Relaxed structures: BCl

Hydrostatic pressure was applied to BCl. The atoms and the lattice relaxed at each pressure.

BCl (P42/nmc), relaxed in HSE06+D3 (VASP):
{"group": "P4_2/nmc", "origin": 2, "cell": {"a": 8.287, "c": 5.57}, "sites": [["B", "8g", 0.1485, 0.75, 0.1431], ["Cl", "8g", 0.0196, 0.25, 0.0361]]}

BCl (P42/nmc), relaxed in rVV10 (our DFT code):
{"group": "P4_2/nmc", "origin": 2, "cell": {"a": 7.972, "c": 5.268}, "sites": [["B", "8g", 0.1445, 0.75, 0.1366], ["Cl", "8g", 0.0305, 0.25, 0.0583]]}

BCl (P42/nmc), relaxed in r2SCAN+D3(BJ) (our DFT code):
{"group": "P4_2/nmc", "origin": 2, "cell": {"a": 8.035, "c": 5.336}, "sites": [["B", "8g", 0.1454, 0.75, 0.1382], ["Cl", "8g", 0.0274, 0.25, 0.0522]]}

BCl (P42/nmc), relaxed in LDA (VASP):
{"group": "P4_2/nmc", "origin": 2, "cell": {"a": 7.787, "c": 5.089}, "sites": [["B", "8g", 0.1427, 0.75, 0.1332], ["Cl", "8g", 0.0336, 0.25, 0.0671]]}

BCl (P42/nmc), at 0.5 GPa, relaxed in HSE06+D3 (VASP):
{"group": "P4_2/nmc", "origin": 2, "cell": {"a": 8.085, "c": 5.409}, "sites": [["B", "8g", 0.1462, 0.75, 0.1399], ["Cl", "8g", 0.0252, 0.25, 0.046]]}

BCl (P42/nmc), at 0.5 GPa, relaxed in rVV10 (our DFT code):
{"group": "P4_2/nmc", "origin": 2, "cell": {"a": 7.88, "c": 5.187}, "sites": [["B", "8g", 0.1434, 0.75, 0.1348], ["Cl", "8g", 0.0326, 0.25, 0.0645]]}

BCl (P42/nmc), at 0.5 GPa, relaxed in r2SCAN+D3(BJ) (our DFT code):
{"group": "P4_2/nmc", "origin": 2, "cell": {"a": 7.914, "c": 5.233}, "sites": [["B", "8g", 0.144, 0.75, 0.1359], ["Cl", "8g", 0.0304, 0.25, 0.0597]]}

BCl (P42/nmc), at 0.5 GPa, relaxed in LDA (SIESTA):
{"group": "P4_2/nmc", "origin": 2, "cell": {"a": 7.632, "c": 4.921}, "sites": [["B", "8g", 0.1378, 0.75, 0.1255], ["Cl", "8g", 0.0407, 0.25, 0.0908]]}

BCl (P42/nmc), at 1 GPa, relaxed in HSE06+D3 (VASP):
{"group": "P4_2/nmc", "origin": 2, "cell": {"a": 7.962, "c": 5.305}, "sites": [["B", "8g", 0.1447, 0.75, 0.1378], ["Cl", "8g", 0.0285, 0.25, 0.053]]}

BCl (P42/nmc), at 1 GPa, relaxed in rVV10 (our DFT code):
{"group": "P4_2/nmc", "origin": 2, "cell": {"a": 7.808, "c": 5.127}, "sites": [["B", "8g", 0.1426, 0.75, 0.1334], ["Cl", "8g", 0.0342, 0.25, 0.0695]]}

BCl (P42/nmc), at 1 GPa, relaxed in r2SCAN+D3(BJ) (our DFT code):
{"group": "P4_2/nmc", "origin": 2, "cell": {"a": 7.829, "c": 5.163}, "sites": [["B", "8g", 0.1431, 0.75, 0.1344], ["Cl", "8g", 0.0323, 0.25, 0.0652]]}

BCl (P42/nmc), at 1 GPa, relaxed in LDA (SIESTA):
{"group": "P4_2/nmc", "origin": 2, "cell": {"a": 7.588, "c": 4.88}, "sites": [["B", "8g", 0.1373, 0.75, 0.1245], ["Cl", "8g", 0.0413, 0.25, 0.095]]}

BCl (P42/nmc), at 1.5 GPa, relaxed in HSE06+D3 (VASP):
{"group": "P4_2/nmc", "origin": 2, "cell": {"a": 7.87, "c": 5.224}, "sites": [["B", "8g", 0.1436, 0.75, 0.136], ["Cl", "8g", 0.0307, 0.25, 0.0588]]}

BCl (P42/nmc), at 1.5 GPa, relaxed in rVV10 (our DFT code):
{"group": "P4_2/nmc", "origin": 2, "cell": {"a": 7.747, "c": 5.08}, "sites": [["B", "8g", 0.1419, 0.75, 0.1323], ["Cl", "8g", 0.0354, 0.25, 0.0736]]}

BCl (P42/nmc), at 1.5 GPa, relaxed in r2SCAN+D3(BJ) (our DFT code):
{"group": "P4_2/nmc", "origin": 2, "cell": {"a": 7.761, "c": 5.105}, "sites": [["B", "8g", 0.1423, 0.75, 0.133], ["Cl", "8g", 0.0338, 0.25, 0.0701]]}

BCl (P42/nmc), at 1.5 GPa, relaxed in LDA (SIESTA):
{"group": "P4_2/nmc", "origin": 2, "cell": {"a": 7.545, "c": 4.848}, "sites": [["B", "8g", 0.1368, 0.75, 0.1237], ["Cl", "8g", 0.0419, 0.25, 0.0986]]}

BCl (P42/nmc), at 2 GPa, relaxed in HSE06+D3 (VASP):
{"group": "P4_2/nmc", "origin": 2, "cell": {"a": 7.801, "c": 5.158}, "sites": [["B", "8g", 0.1428, 0.75, 0.1346], ["Cl", "8g", 0.0324, 0.25, 0.0637]]}

BCl (P42/nmc), at 2 GPa, relaxed in rVV10 (our DFT code):
{"group": "P4_2/nmc", "origin": 2, "cell": {"a": 7.695, "c": 5.04}, "sites": [["B", "8g", 0.1413, 0.75, 0.1314], ["Cl", "8g", 0.0364, 0.25, 0.0773]]}

BCl (P42/nmc), at 2 GPa, relaxed in r2SCAN+D3(BJ) (our DFT code):
{"group": "P4_2/nmc", "origin": 2, "cell": {"a": 7.702, "c": 5.062}, "sites": [["B", "8g", 0.1416, 0.75, 0.132], ["Cl", "8g", 0.035, 0.25, 0.074]]}

BCl (P42/nmc), at 2 GPa, relaxed in LDA (VASP):
{"group": "P4_2/nmc", "origin": 2, "cell": {"a": 7.527, "c": 4.896}, "sites": [["B", "8g", 0.1396, 0.75, 0.1285], ["Cl", "8g", 0.0388, 0.25, 0.0858]]}
